Relaxed structures: Al3NP2

A uniaxial stress strained Al3NP2 along [001]. Positive strain is tensile. Indices refer to the conventional cell of the ordered crystal (P-4m2). The atoms and the rest of the lattice relaxed, so that the only stress is the imposed one.

Al3NP2 (P-4m2), relaxed in r2SCAN (VASP):
{"group": "P-4m2", "cell": {"a": 3.626, "c": 15.023}, "sites": [["Al", "2g", 0, 0.5, 0.2874], ["Al", "2g", 0, 0.5, 0.5951], ["Al", "2g", 0, 0.5, 0.9037], ["N", "2f", 0.5, 0.5, 0.3459], ["P", "1b", 0.5, 0.5, 0], ["P", "1d", 0, 0, 0.5], ["P", "2e", 0, 0, 0.1918]]}

Al3NP2 (P-4m2), relaxed in PBEsol (VASP):
{"group": "P-4m2", "cell": {"a": 3.636, "c": 14.922}, "sites": [["Al", "2g", 0, 0.5, 0.2895], ["Al", "2g", 0, 0.5, 0.5958], ["Al", "2g", 0, 0.5, 0.903], ["N", "2f", 0.5, 0.5, 0.3464], ["P", "1b", 0.5, 0.5, 0], ["P", "1d", 0, 0, 0.5], ["P", "2e", 0, 0, 0.1931]]}

Al3NP2 (P-4m2), relaxed in r2SCANh (VASP):
{"group": "P-4m2", "cell": {"a": 3.619, "c": 15.007}, "sites": [["Al", "2g", 0, 0.5, 0.2876], ["Al", "2g", 0, 0.5, 0.595], ["Al", "2g", 0, 0.5, 0.9036], ["N", "2f", 0.5, 0.5, 0.346], ["P", "1b", 0.5, 0.5, 0], ["P", "1d", 0, 0, 0.5], ["P", "2e", 0, 0, 0.1919]]}

Al3NP2 (P-4m2), -1.5% uniaxial strain along [001], relaxed in r2SCAN (VASP):
{"group": "P-4m2", "cell": {"a": 3.644, "c": 14.798}, "sites": [["Al", "2g", 0, 0.5, 0.2888], ["Al", "2g", 0, 0.5, 0.5955], ["Al", "2g", 0, 0.5, 0.9032], ["N", "2f", 0.5, 0.5, 0.3463], ["P", "1b", 0.5, 0.5, 0], ["P", "1d", 0, 0, 0.5], ["P", "2e", 0, 0, 0.1927]]}

Al3NP2 (P-4m2), -1.5% uniaxial strain along [001], relaxed in PBEsol (VASP):
{"group": "P-4m2", "cell": {"a": 3.654, "c": 14.698}, "sites": [["Al", "2g", 0, 0.5, 0.2909], ["Al", "2g", 0, 0.5, 0.5962], ["Al", "2g", 0, 0.5, 0.9024], ["N", "2f", 0.5, 0.5, 0.3469], ["P", "1b", 0.5, 0.5, 0], ["P", "1d", 0, 0, 0.5], ["P", "2e", 0, 0, 0.1941]]}

Al3NP2 (P-4m2), -1.5% uniaxial strain along [001], relaxed in r2SCANh (VASP):
{"group": "P-4m2", "cell": {"a": 3.636, "c": 14.782}, "sites": [["Al", "2g", 0, 0.5, 0.2889], ["Al", "2g", 0, 0.5, 0.5955], ["Al", "2g", 0, 0.5, 0.9031], ["N", "2f", 0.5, 0.5, 0.3464], ["P", "1b", 0.5, 0.5, 0], ["P", "1d", 0, 0, 0.5], ["P", "2e", 0, 0, 0.1928]]}

Al3NP2 (P-4m2), +1.5% uniaxial strain along [001], relaxed in r2SCAN (VASP):
{"group": "P-4m2", "cell": {"a": 3.609, "c": 15.248}, "sites": [["Al", "2g", 0, 0.5, 0.2862], ["Al", "2g", 0, 0.5, 0.5947], ["Al", "2g", 0, 0.5, 0.9041], ["N", "2f", 0.5, 0.5, 0.3455], ["P", "1b", 0.5, 0.5, 0], ["P", "1d", 0, 0, 0.5], ["P", "2e", 0, 0, 0.191]]}

Al3NP2 (P-4m2), +1.5% uniaxial strain along [001], relaxed in PBEsol (VASP):
{"group": "P-4m2", "cell": {"a": 3.618, "c": 15.146}, "sites": [["Al", "2g", 0, 0.5, 0.2881], ["Al", "2g", 0, 0.5, 0.5953], ["Al", "2g", 0, 0.5, 0.9034], ["N", "2f", 0.5, 0.5, 0.346], ["P", "1b", 0.5, 0.5, 0], ["P", "1d", 0, 0, 0.5], ["P", "2e", 0, 0, 0.1921]]}

Al3NP2 (P-4m2), +1.5% uniaxial strain along [001], relaxed in r2SCANh (VASP):
{"group": "P-4m2", "cell": {"a": 3.601, "c": 15.233}, "sites": [["Al", "2g", 0, 0.5, 0.2863], ["Al", "2g", 0, 0.5, 0.5947], ["Al", "2g", 0, 0.5, 0.9041], ["N", "2f", 0.5, 0.5, 0.3455], ["P", "1b", 0.5, 0.5, 0], ["P", "1d", 0, 0, 0.5], ["P", "2e", 0, 0, 0.191]]}

Al3NP2 (P-4m2), +3% uniaxial strain along [001], relaxed in r2SCAN (VASP):
{"group": "P-4m2", "cell": {"a": 3.592, "c": 15.474}, "sites": [["Al", "2g", 0, 0.5, 0.2851], ["Al", "2g", 0, 0.5, 0.5943], ["Al", "2g", 0, 0.5, 0.9045], ["N", "2f", 0.5, 0.5, 0.3451], ["P", "1b", 0.5, 0.5, 0], ["P", "1d", 0, 0, 0.5], ["P", "2e", 0, 0, 0.1902]]}

Al3NP2 (P-4m2), +3% uniaxial strain along [001], relaxed in PBEsol (VASP):
{"group": "P-4m2", "cell": {"a": 3.601, "c": 15.37}, "sites": [["Al", "2g", 0, 0.5, 0.2868], ["Al", "2g", 0, 0.5, 0.5949], ["Al", "2g", 0, 0.5, 0.9039], ["N", "2f", 0.5, 0.5, 0.3455], ["P", "1b", 0.5, 0.5, 0], ["P", "1d", 0, 0, 0.5], ["P", "2e", 0, 0, 0.1913]]}

Al3NP2 (P-4m2), +3% uniaxial strain along [001], relaxed in r2SCANh (VASP):
{"group": "P-4m2", "cell": {"a": 3.584, "c": 15.458}, "sites": [["Al", "2g", 0, 0.5, 0.2851], ["Al", "2g", 0, 0.5, 0.5944], ["Al", "2g", 0, 0.5, 0.9045], ["N", "2f", 0.5, 0.5, 0.3451], ["P", "1b", 0.5, 0.5, 0], ["P", "1d", 0, 0, 0.5], ["P", "2e", 0, 0, 0.1902]]}

Al3NP2 (P-4m2), +3% uniaxial strain along [001], other dimensions held, relaxed in r2SCAN (VASP):
{"group": "P-4m2", "cell": {"a": 3.626, "c": 15.474}, "sites": [["Al", "2g", 0, 0.5, 0.2851], ["Al", "2g", 0, 0.5, 0.5943], ["Al", "2g", 0, 0.5, 0.9044], ["N", "2f", 0.5, 0.5, 0.3451], ["P", "1b", 0.5, 0.5, 0], ["P", "1d", 0, 0, 0.5], ["P", "2e", 0, 0, 0.1903]]}

Al3NP2 (P-4m2), +3% uniaxial strain along [001], other dimensions held, relaxed in PBEsol (VASP):
{"group": "P-4m2", "cell": {"a": 3.636, "c": 15.37}, "sites": [["Al", "2g", 0, 0.5, 0.2869], ["Al", "2g", 0, 0.5, 0.5949], ["Al", "2g", 0, 0.5, 0.9038], ["N", "2f", 0.5, 0.5, 0.3456], ["P", "1b", 0.5, 0.5, 0], ["P", "1d", 0, 0, 0.5], ["P", "2e", 0, 0, 0.1914]]}

Al3NP2 (P-4m2), +3% uniaxial strain along [001], other dimensions held, relaxed in r2SCANh (VASP):
{"group": "P-4m2", "cell": {"a": 3.619, "c": 15.458}, "sites": [["Al", "2g", 0, 0.5, 0.2852], ["Al", "2g", 0, 0.5, 0.5943], ["Al", "2g", 0, 0.5, 0.9044], ["N", "2f", 0.5, 0.5, 0.3452], ["P", "1b", 0.5, 0.5, 0], ["P", "1d", 0, 0, 0.5], ["P", "2e", 0, 0, 0.1903]]}
